Crystal record: TaNbSiTe (Imm2)

This crystal was derived from TaNbSiS (Imm2; itself made from NbP by substitution) by replacing S by Te.

We optimised the atoms and lattice with plane-wave PBEsol in VASP, keeping the symmetry. For comparison we relaxed it with the machine-learned potential MACE-MPA-0.

Computing times, on virtual CPUs of a shared server
Method | k-points | One run
PBEsol (VASP) | 12×12×12 | 4.1 min on 1 CPU
r2SCAN+rVV10 (VASP) | 12×12×12 | 5.6 min on 2 CPUs
MACE-MPA-0 | n/a | under 1 s on 1 CPU
One run is the wall time to compute the 4-atom cell from scratch, at fixed geometry with those k-points, plus any analysis of its bands, orbitals and charges, which differs between methods.

The density of states is a broadened average over interpolated bands, and can be 20% or more from the value at the Fermi level itself. The Fermi velocity is from interpolated bands, which at times puts it 10 to 20% too low.

Property | PBEsol | MACE-MPA-0
Formation energy (eV/atom) | −0.304 | −0.212
Volume per atom (Å³) | 18.58 | 19.15
Bulk modulus (GPa) | n/a | 129
Density of states at E_F (states/eV per atom) | 0.27 | n/a
Mean Fermi velocity (10⁵ m/s) | 3.8 | n/a

It has no band gap in PBEsol, and the states at the Fermi level are mainly Nb d and Ta d.

At 0 K, MACE-MPA-0 finds no imaginary vibration in a supercell of 64 atoms.

The crystal is orthorhombic (Imm2). Its primitive cell in POSCAR format:
TaNbSiTe
1.0
0 -3.5591 0
-3.5271 0 0
1.7635 -1.7796 -5.9208
Si Te Nb Ta
1 1 1 1
Direct
0.0802 0.9198 0.8397
0.3334 0.1666 0.3331
0.7369 0.7631 0.5261
0.5147 0.4853 0.9706